Tetragonal RuZn4 from first principles

The starting structure is a calculated one from the Alexandria database (agm003193810).

How was it computed?
Structure relaxed by r2SCAN in our DFT code. Also run on that structure: the hybrid HSE06 (our DFT code). Relaxed separately: PBEsol (our DFT code) and the machine-learned potential MACE-MPA-0.

Computing times, on virtual CPUs of a shared AMD EPYC server
Method | k-points | One run
r2SCAN (our DFT code) | 12×12×12 | 76 s on 1 CPU
r2SCAN (GPAW) | 12×12×12 | not given
PBEsol (our DFT code) | 12×12×12 | 57 s on 1 CPU
r2SCAN (our DFT code, second run) | 12×12×12 | 57 s on 1 CPU
HSE06 (our DFT code) | 11×11×11 | 73 s on 8 CPUs
HISS (our DFT code) | 11×11×11 | 63 s on 8 CPUs
MACE-MPA-0 | n/a | under 1 s on 1 CPU
PBEsol+DMFT (w2dynamics) | 12×12×12 | not given
One run is the wall time to compute the 5-atom cell from scratch, at fixed geometry with those k-points, plus any analysis of its bands, orbitals and charges, which differs between methods. DMFT's k-points and times are for primitive cells, which can have fewer atoms, and one run covers its bands and all the iterations of its loop.

HSE06 tends to make a metal's bands too wide and its moments too large, so a GGA is often nearer to measurement. The density of states is a broadened average over interpolated bands, and can be 20% or more from the value at the Fermi level itself.

Where are the atoms?
data_RuZn4
_symmetry_space_group_name_H-M 'I4/m'
_symmetry_Int_Tables_number 87
_cell_length_a 6.294
_cell_length_b 6.294
_cell_length_c 3.439
_cell_angle_alpha 90
_cell_angle_beta 90
_cell_angle_gamma 90
loop_
_atom_site_label
_atom_site_fract_x
_atom_site_fract_y
_atom_site_fract_z
Zn1 0.396 0.2029 0
Ru1 0 0 0

What does the calculation predict?
Property | Method and value
Formation energy (eV/atom) | r2SCAN gives −0.082, PBEsol gives −0.053, MACE-MPA-0 gives −0.051
Volume per atom (Å³) | r2SCAN gives 13.63, PBEsol gives 13.45, MACE-MPA-0 gives 14.10
Bulk modulus (GPa) | PBEsol gives 139, MACE-MPA-0 gives 95
Density of states at E_F (states/eV per atom) | r2SCAN gives 0.34, HSE06 gives 0.23, PBEsol gives 0.41
Shear modulus (GPa) | PBEsol gives 50, MACE-MPA-0 gives 32
Debye temperature from elasticity (K) | PBEsol gives 331, MACE-MPA-0 gives 267
Highest phonon at Γ (cm⁻¹) | PBEsol gives 218, MACE-MPA-0 gives 164

It has no band gap in r2SCAN. It has none in HSE06 or HISS either. Dynamical mean-field theory (PBEsol+DMFT in w2dynamics; U = 4.7 eV and J = 0.62 eV on Ru d) describes the paramagnet at 600 K. Such results depend on U and J. The paramagnet is a Fermi liquid. It has a mass enhancement of 1.2 and no large unscreened d moment.

What is known of its stability?
At 0 K, PBEsol finds no imaginary vibration at the zone centre.